Relaxed structures: InGaAs2

Biaxial strain was applied to InGaAs2 in the (10-10) plane. Positive strain is tensile. The atoms and the rest of the lattice relaxed, so that the only stress is the imposed one.

InGaAs2 (P3m1), relaxed in r2SCAN (VASP):
{"group": "P3m1", "cell": {"a": 4.15, "c": 20.608}, "sites": [["As", "1b", "1/3", "2/3", 0.1292], ["As", "1b", "1/3", "2/3", 0.4443], ["As", "1b", "1/3", "2/3", 0.795], ["As", "1c", "2/3", "1/3", 0.2872], ["As", "1c", "2/3", "1/3", 0.6196], ["As", "1c", "2/3", "1/3", 0.9715], ["Ga", "1b", "1/3", "2/3", 0.0093], ["Ga", "1b", "1/3", "2/3", 0.3251], ["Ga", "1c", "2/3", "1/3", 0.1672], ["In", "1b", "1/3", "2/3", 0.6674], ["In", "1c", "2/3", "1/3", 0.492], ["In", "1c", "2/3", "1/3", 0.8429]]}

InGaAs2 (P3m1), relaxed in PBEsol (VASP):
{"group": "P3m1", "cell": {"a": 4.141, "c": 20.575}, "sites": [["As", "1b", "1/3", "2/3", 0.1292], ["As", "1b", "1/3", "2/3", 0.4442], ["As", "1b", "1/3", "2/3", 0.7951], ["As", "1c", "2/3", "1/3", 0.2872], ["As", "1c", "2/3", "1/3", 0.6196], ["As", "1c", "2/3", "1/3", 0.9716], ["Ga", "1b", "1/3", "2/3", 0.0091], ["Ga", "1b", "1/3", "2/3", 0.3246], ["Ga", "1c", "2/3", "1/3", 0.1671], ["In", "1b", "1/3", "2/3", 0.6676], ["In", "1c", "2/3", "1/3", 0.492], ["In", "1c", "2/3", "1/3", 0.8433]]}

InGaAs2 (P3m1), relaxed in OFR2 (VASP):
{"group": "P3m1", "cell": {"a": 4.128, "c": 20.528}, "sites": [["As", "1b", "1/3", "2/3", 0.1294], ["As", "1b", "1/3", "2/3", 0.4438], ["As", "1b", "1/3", "2/3", 0.7951], ["As", "1c", "2/3", "1/3", 0.2871], ["As", "1c", "2/3", "1/3", 0.6194], ["As", "1c", "2/3", "1/3", 0.9719], ["Ga", "1b", "1/3", "2/3", 0.0094], ["Ga", "1b", "1/3", "2/3", 0.3245], ["Ga", "1c", "2/3", "1/3", 0.1672], ["In", "1b", "1/3", "2/3", 0.6677], ["In", "1c", "2/3", "1/3", 0.4918], ["In", "1c", "2/3", "1/3", 0.8436]]}

InGaAs2 (P3m1), +0.8% biaxial strain in the (10-10) plane, relaxed in r2SCAN (VASP):
{"group": "Cm", "cell": {"a": 7.151, "b": 4.183, "c": 20.774, "beta": 90.01}, "sites": [["As", "2a", 0.1683, 0.5, 0.7129], ["As", "2a", 0.1685, 0.5, 0.3805], ["As", "2a", 0.1685, 0.5, 0.0286], ["As", "2a", 0.331, 0, 0.2051], ["As", "2a", 0.3314, 0, 0.5558], ["As", "2a", 0.332, 0, 0.8709], ["Ga", "2a", 0.1663, 0.5, 0.8327], ["Ga", "2a", 0.334, 0, 0.6748], ["Ga", "2a", 0.3342, 0, 0.9905], ["In", "2a", 0.1662, 0.5, 0.1569], ["In", "2a", 0.1665, 0.5, 0.5079], ["In", "2a", 0.3332, 0, 0.3325]]}

InGaAs2 (P3m1), +0.8% biaxial strain in the (10-10) plane, relaxed in PBEsol (VASP):
{"group": "Cm", "cell": {"a": 7.13, "b": 4.174, "c": 20.74, "beta": 90.01}, "sites": [["As", "2a", 0.1682, 0.5, 0.7129], ["As", "2a", 0.1686, 0.5, 0.0286], ["As", "2a", 0.1688, 0.5, 0.3806], ["As", "2a", 0.3311, 0, 0.2051], ["As", "2a", 0.3314, 0, 0.5559], ["As", "2a", 0.3316, 0, 0.8709], ["Ga", "2a", 0.1661, 0.5, 0.8327], ["Ga", "2a", 0.3336, 0, 0.6751], ["Ga", "2a", 0.334, 0, 0.9907], ["In", "2a", 0.1667, 0.5, 0.1566], ["In", "2a", 0.1669, 0.5, 0.5078], ["In", "2a", 0.3331, 0, 0.3322]]}

InGaAs2 (P3m1), +0.8% biaxial strain in the (10-10) plane, relaxed in OFR2 (VASP):
{"group": "Cm", "cell": {"a": 7.11, "b": 4.161, "c": 20.691, "beta": 90.02}, "sites": [["As", "2a", 0.1679, 0.5, 0.713], ["As", "2a", 0.1682, 0.5, 0.0283], ["As", "2a", 0.1689, 0.5, 0.3808], ["As", "2a", 0.3312, 0, 0.2051], ["As", "2a", 0.3316, 0, 0.5563], ["As", "2a", 0.3319, 0, 0.8708], ["Ga", "2a", 0.1664, 0.5, 0.8326], ["Ga", "2a", 0.3334, 0, 0.6753], ["Ga", "2a", 0.3336, 0, 0.9904], ["In", "2a", 0.1667, 0.5, 0.1564], ["In", "2a", 0.167, 0.5, 0.5081], ["In", "2a", 0.3332, 0, 0.3323]]}

InGaAs2 (P3m1), +1.6% biaxial strain in the (10-10) plane, relaxed in r2SCAN (VASP):
{"group": "Cm", "cell": {"a": 7.117, "b": 4.216, "c": 20.939, "beta": 90.03}, "sites": [["As", "2a", 0.1696, 0.5, 0.1291], ["As", "2a", 0.1702, 0.5, 0.4439], ["As", "2a", 0.1707, 0.5, 0.7948], ["As", "2a", 0.3294, 0, 0.6193], ["As", "2a", 0.3302, 0, 0.9713], ["As", "2a", 0.3305, 0, 0.2869], ["Ga", "2a", 0.1656, 0.5, 0.0097], ["Ga", "2a", 0.1659, 0.5, 0.3251], ["Ga", "2a", 0.3343, 0, 0.1676], ["In", "2a", 0.1668, 0.5, 0.6677], ["In", "2a", 0.3332, 0, 0.492], ["In", "2a", 0.3336, 0, 0.8434]]}

InGaAs2 (P3m1), +1.6% biaxial strain in the (10-10) plane, relaxed in PBEsol (VASP):
{"group": "Cm", "cell": {"a": 7.093, "b": 4.207, "c": 20.905, "beta": 90.02}, "sites": [["As", "2a", 0.1697, 0.5, 0.7131], ["As", "2a", 0.1703, 0.5, 0.0288], ["As", "2a", 0.1709, 0.5, 0.3807], ["As", "2a", 0.329, 0, 0.2052], ["As", "2a", 0.3293, 0, 0.556], ["As", "2a", 0.3301, 0, 0.8711], ["Ga", "2a", 0.1656, 0.5, 0.8326], ["Ga", "2a", 0.3341, 0, 0.675], ["Ga", "2a", 0.3347, 0, 0.9905], ["In", "2a", 0.1664, 0.5, 0.1565], ["In", "2a", 0.1666, 0.5, 0.5077], ["In", "2a", 0.3334, 0, 0.3321]]}

InGaAs2 (P3m1), +1.6% biaxial strain in the (10-10) plane, relaxed in OFR2 (VASP):
{"group": "Cm", "cell": {"a": 7.075, "b": 4.194, "c": 20.855, "beta": 90.02}, "sites": [["As", "2a", 0.1693, 0.5, 0.7131], ["As", "2a", 0.1697, 0.5, 0.0285], ["As", "2a", 0.1709, 0.5, 0.3809], ["As", "2a", 0.3293, 0, 0.2052], ["As", "2a", 0.3298, 0, 0.5564], ["As", "2a", 0.3304, 0, 0.8708], ["Ga", "2a", 0.1659, 0.5, 0.8324], ["Ga", "2a", 0.3336, 0, 0.6751], ["Ga", "2a", 0.334, 0, 0.9902], ["In", "2a", 0.1667, 0.5, 0.1564], ["In", "2a", 0.167, 0.5, 0.508], ["In", "2a", 0.3334, 0, 0.3322]]}

InGaAs2 (P3m1), +2.4% biaxial strain in the (10-10) plane, relaxed in r2SCAN (VASP):
{"group": "Cm", "cell": {"a": 7.084, "b": 4.25, "c": 21.104, "beta": 90.04}, "sites": [["As", "2a", 0.1709, 0.5, 0.1289], ["As", "2a", 0.172, 0.5, 0.4439], ["As", "2a", 0.1726, 0.5, 0.7948], ["As", "2a", 0.3275, 0, 0.6193], ["As", "2a", 0.3287, 0, 0.9711], ["As", "2a", 0.3293, 0, 0.2868], ["Ga", "2a", 0.1651, 0.5, 0.0097], ["Ga", "2a", 0.1657, 0.5, 0.3252], ["Ga", "2a", 0.3347, 0, 0.1676], ["In", "2a", 0.1666, 0.5, 0.6679], ["In", "2a", 0.3332, 0, 0.4922], ["In", "2a", 0.3337, 0, 0.8435]]}

InGaAs2 (P3m1), +2.4% biaxial strain in the (10-10) plane, relaxed in PBEsol (VASP):
{"group": "Cm", "cell": {"a": 7.057, "b": 4.241, "c": 21.069, "beta": 90.02}, "sites": [["As", "2a", 0.1714, 0.5, 0.1288], ["As", "2a", 0.1726, 0.5, 0.4439], ["As", "2a", 0.173, 0.5, 0.7947], ["As", "2a", 0.3271, 0, 0.6192], ["As", "2a", 0.3281, 0, 0.9711], ["As", "2a", 0.3289, 0, 0.2868], ["Ga", "2a", 0.1648, 0.5, 0.0096], ["Ga", "2a", 0.1656, 0.5, 0.3252], ["Ga", "2a", 0.3348, 0, 0.1675], ["In", "2a", 0.1664, 0.5, 0.668], ["In", "2a", 0.3336, 0, 0.4923], ["In", "2a", 0.3338, 0, 0.8436]]}

InGaAs2 (P3m1), +2.4% biaxial strain in the (10-10) plane, relaxed in OFR2 (VASP):
{"group": "Cm", "cell": {"a": 7.031, "b": 4.227, "c": 21.019, "beta": 90.03}, "sites": [["As", "2a", 0.1706, 0.5, 0.7132], ["As", "2a", 0.1714, 0.5, 0.0288], ["As", "2a", 0.173, 0.5, 0.3809], ["As", "2a", 0.3272, 0, 0.2053], ["As", "2a", 0.3274, 0, 0.5563], ["As", "2a", 0.3293, 0, 0.8713], ["Ga", "2a", 0.1661, 0.5, 0.8325], ["Ga", "2a", 0.3337, 0, 0.6746], ["Ga", "2a", 0.3346, 0, 0.9904], ["In", "2a", 0.1665, 0.5, 0.1563], ["In", "2a", 0.1667, 0.5, 0.5076], ["In", "2a", 0.3335, 0, 0.332]]}

InGaAs2 (P3m1), +2.4% biaxial strain in the (10-10) plane, other dimensions held, relaxed in r2SCAN (VASP):
{"group": "Cm", "cell": {"a": 7.188, "b": 4.25, "c": 21.104, "beta": 90.0}, "sites": [["As", "2a", 0.169, 0.5, 0.1289], ["As", "2a", 0.1698, 0.5, 0.4443], ["As", "2a", 0.1701, 0.5, 0.7949], ["As", "2a", 0.33, 0, 0.6196], ["As", "2a", 0.3305, 0, 0.9711], ["As", "2a", 0.3314, 0, 0.287], ["Ga", "2a", 0.1655, 0.5, 0.0094], ["Ga", "2a", 0.1665, 0.5, 0.3253], ["Ga", "2a", 0.3341, 0, 0.1675], ["In", "2a", 0.1668, 0.5, 0.6676], ["In", "2a", 0.3331, 0, 0.4921], ["In", "2a", 0.3333, 0, 0.8431]]}

InGaAs2 (P3m1), +2.4% biaxial strain in the (10-10) plane, other dimensions held, relaxed in PBEsol (VASP):
{"group": "Cm", "cell": {"a": 7.173, "b": 4.241, "c": 21.069, "beta": 90.0}, "sites": [["As", "2a", 0.1694, 0.5, 0.1289], ["As", "2a", 0.1699, 0.5, 0.4443], ["As", "2a", 0.1703, 0.5, 0.7949], ["As", "2a", 0.3299, 0, 0.6196], ["As", "2a", 0.3302, 0, 0.9711], ["As", "2a", 0.3309, 0, 0.287], ["Ga", "2a", 0.1654, 0.5, 0.0094], ["Ga", "2a", 0.166, 0.5, 0.3252], ["Ga", "2a", 0.3343, 0, 0.1674], ["In", "2a", 0.1668, 0.5, 0.6677], ["In", "2a", 0.3332, 0, 0.4922], ["In", "2a", 0.3335, 0, 0.8431]]}

InGaAs2 (P3m1), +2.4% biaxial strain in the (10-10) plane, other dimensions held, relaxed in OFR2 (VASP):
{"group": "Cm", "cell": {"a": 7.15, "b": 4.227, "c": 21.019, "beta": 90.0}, "sites": [["As", "2a", 0.1687, 0.5, 0.713], ["As", "2a", 0.1695, 0.5, 0.0289], ["As", "2a", 0.1703, 0.5, 0.3806], ["As", "2a", 0.3299, 0, 0.2052], ["As", "2a", 0.3302, 0, 0.5558], ["As", "2a", 0.3308, 0, 0.8712], ["Ga", "2a", 0.1658, 0.5, 0.8326], ["Ga", "2a", 0.3335, 0, 0.6745], ["Ga", "2a", 0.3343, 0, 0.9906], ["In", "2a", 0.1667, 0.5, 0.1568], ["In", "2a", 0.167, 0.5, 0.5078], ["In", "2a", 0.3333, 0, 0.3323]]}
